Relaxed structures: Mg6S4SeTe

In Mg6S4SeTe, one S atom in 16 (site 2 of 4) was replaced by P or Cl. All runs used one cell of 48 atoms, in which the atoms and the lattice relaxed.

P substituting for S (site 2 of 4) in Mg6S4SeTe (P3m1), 1 in 16, spin-polarized, relaxed in PBEsol:
{"group": "P3m1", "cell": {"a": 8.205, "c": 20.412}, "sites": [["Mg", "1a", 0, 0, 0.1552], ["Mg", "1a", 0, 0, 0.8415], ["Mg", "1b", "1/3", "2/3", 0.3274], ["Mg", "1b", "1/3", "2/3", 0.6901], ["Mg", "1c", "2/3", "1/3", 0.48], ["Mg", "1c", "2/3", "1/3", 0.9982], ["Mg", "3d", 0.0015, 0.5007, 0.8434], ["Mg", "3d", 0.1664, 0.3329, 0.4836], ["Mg", "3d", 0.1671, 0.3342, 0.999], ["Mg", "3d", 0.3314, 0.1657, 0.6902], ["Mg", "3d", 0.332, 0.166, 0.327], ["Mg", "3d", 0.5002, 0.0003, 0.156], ["P", "1a", 0, 0, 0.7208], ["S", "1a", 0, 0, 0.0361], ["S", "1c", "2/3", "1/3", 0.3618], ["S", "1c", "2/3", "1/3", 0.8787], ["S", "3d", 0, 0.5, 0.7223], ["S", "3d", 0.1668, 0.3335, 0.3645], ["S", "3d", 0.1676, 0.3353, 0.8803], ["S", "3d", 0.5004, 0.0008, 0.0367], ["Se", "1b", "1/3", "2/3", 0.2021], ["Se", "3d", 0.3326, 0.1663, 0.2019], ["Te", "1b", "1/3", "2/3", 0.5492], ["Te", "3d", 0.3372, 0.1686, 0.5482]]}

Cl substituting for S (site 2 of 4) in Mg6S4SeTe (P3m1), 1 in 16, spin-polarized, relaxed in PBEsol:
{"group": "P3m1", "cell": {"a": 8.288, "c": 20.135}, "sites": [["Cl", "1a", 0, 0, 0.7245], ["Mg", "1a", 0, 0, 0.1562], ["Mg", "1a", 0, 0, 0.8542], ["Mg", "1b", "1/3", "2/3", 0.3293], ["Mg", "1b", "1/3", "2/3", 0.6846], ["Mg", "1c", "2/3", "1/3", 0.0005], ["Mg", "1c", "2/3", "1/3", 0.4846], ["Mg", "3d", 0.167, 0.334, 0.4847], ["Mg", "3d", 0.1676, 0.3351, 0.0005], ["Mg", "3d", 0.3332, 0.1666, 0.3292], ["Mg", "3d", 0.3544, 0.1772, 0.6833], ["Mg", "3d", 0.5, 0, 0.1573], ["Mg", "3d", 0.5007, 0.0014, 0.8451], ["S", "1a", 0, 0, 0.0334], ["S", "1c", "2/3", "1/3", 0.3635], ["S", "1c", "2/3", "1/3", 0.8787], ["S", "3d", 0.0021, 0.501, 0.7226], ["S", "3d", 0.1666, 0.3332, 0.3638], ["S", "3d", 0.1673, 0.3347, 0.8783], ["S", "3d", 0.5001, 0.0002, 0.035], ["Se", "1b", "1/3", "2/3", 0.2011], ["Se", "3d", 0.3327, 0.1663, 0.2009], ["Te", "1b", "1/3", "2/3", 0.5469], ["Te", "3d", 0.3326, 0.1663, 0.547]]}
